Crystal record: Hg2Cr2OF6 (I41/amd)

The starting structure is that of Hg2Ni2OF6 (Fd-3m), with Ni replaced by Cr.

VASP relaxed the atoms and the lattice in PBE+U, with PBE PAW potentials (O, F, Cr_pv, Hg), a 520 eV cutoff, Gaussian smearing of 0.05 eV, U = 3.7 eV on Cr d and 4×4×4 k-points along the computed cell's own vectors. r2SCAN was run once at that geometry, with no U, from the same starting spins. Its potential for Cr has the 3p shell in the core. The spins are collinear and spin–orbit coupling is left out, so no moment has an orbital part. An atom's moment is the part within a sphere round it, so the atoms' moments needn't add up to the cell's. In a test, such moments on V to Ni lay typically 0.2 to 0.4 μB from measured ordered moments. In a test, a search of spin orders like the one below ended with antiparallel spins for three in four known antiferromagnets, and with parallel ones for seven in eight ferromagnets.

Computing times, on virtual CPUs of a shared Intel Xeon server
Method | k-points | Work | Runs | Total CPU time
PBE+U (VASP) | 4×4×4 | 1 cell of 22 atoms, relaxed | 8 | 5.7 h
r2SCAN (VASP) | 4×4×4 | 1 cell of 22 atoms, fixed geometry | 1 | 2 h
A total includes any relaxation, mostly from another method's geometry, and further runs for band edges, spin states, other properties or references, whose cells and meshes can differ.

A machine-learned potential finds that the relaxed structure, once disturbed, distorts and gains about 20 meV per atom or more. In a metal, r2SCAN tends to overstate moments. The PBE+U formation energy is against the pure elements, each relaxed by the same method but with no U on Cr. It includes the fitted corrections of Wang et al. (2021) that the Materials Project uses: −0.687 eV for each O, −0.462 eV for each F and −1.999 eV for each Cr. In a test on known compounds, such values lay typically 0.05 eV per atom from measured enthalpies, and over 0.18 in one case of ten. It doesn't show whether the crystal is stable against other compounds.

The crystal is tetragonal (I41/amd). Its 22-atom cell in JSON:
{"lattice_angstrom": [[0.0, 5.5009, 5.3036], [5.5009, 0.0, 5.3036], [5.5009, 5.5009, 0.0]], "species": ["O", "O", "F", "F", "F", "F", "F", "F", "F", "F", "F", "F", "F", "F", "Cr", "Cr", "Cr", "Cr", "Hg", "Hg", "Hg", "Hg"], "fractional": [[0.25, 0.25, 0.25], [0.0, 0.0, 0.0], [0.6812, 0.3188, 0.6812], [0.9329, 0.9329, 0.5671], [0.5671, 0.5671, 0.9329], [0.9312, 0.5688, 0.9312], [0.9312, 0.5688, 0.5688], [0.5688, 0.9312, 0.9312], [0.3188, 0.6812, 0.6812], [0.3171, 0.3171, 0.6829], [0.6829, 0.6829, 0.3171], [0.6812, 0.3188, 0.3188], [0.5688, 0.9312, 0.5688], [0.3188, 0.6812, 0.3188], [0.125, 0.625, 0.625], [0.625, 0.125, 0.625], [0.625, 0.625, 0.125], [0.625, 0.625, 0.625], [0.125, 0.125, 0.625], [0.125, 0.125, 0.125], [0.625, 0.125, 0.125], [0.125, 0.625, 0.125]]}

Spin moments in μB, in the same order of atoms:
PBE+U: 0.00 0.00 0.00 −0.01 0.01 0.00 0.00 0.00 0.00 −0.01 0.01 0.00 0.00 0.00 3.32 3.32 −3.32 −3.32 0.00 0.00 0.00 0.00
r2SCAN: 0.00 0.00 0.00 0.01 −0.01 0.00 0.00 0.00 0.00 0.01 −0.01 0.00 0.00 0.00 3.26 3.26 −3.26 −3.26 0.00 0.00 0.00 0.00

Property | Method and value
Net spin moment of the 22-atom cell | PBE+U gives 0.00 μB, r2SCAN gives 0.00 μB
Formation energy | PBE+U gives −2.214 eV/atom
Volume | PBE+U gives 14.59 Å³ per atom

In PBE+U the state given has antiparallel spins that cancel, and no gap or one of under 0.1 eV. Its spins started with sizes of 4 μB on Cr. The crystal was first relaxed from a start with parallel spins, and two other patterns of signs were then tried at that geometry. The lower lay 44 meV per atom of Cr below the first state, so it was relaxed in its turn and is the one given. The first had parallel spins, with a net moment of 13.72 μB for this cell. An order that wasn't tried may lie lower. The relaxation kept the symmetry of the atoms and their starting spins. Any distortions of under 0.02 Å were then averaged out. The crystal started in the space group Fd-3m and ended in I41/amd. That change may belong to this one state at 0 K, and need not be seen in a sample.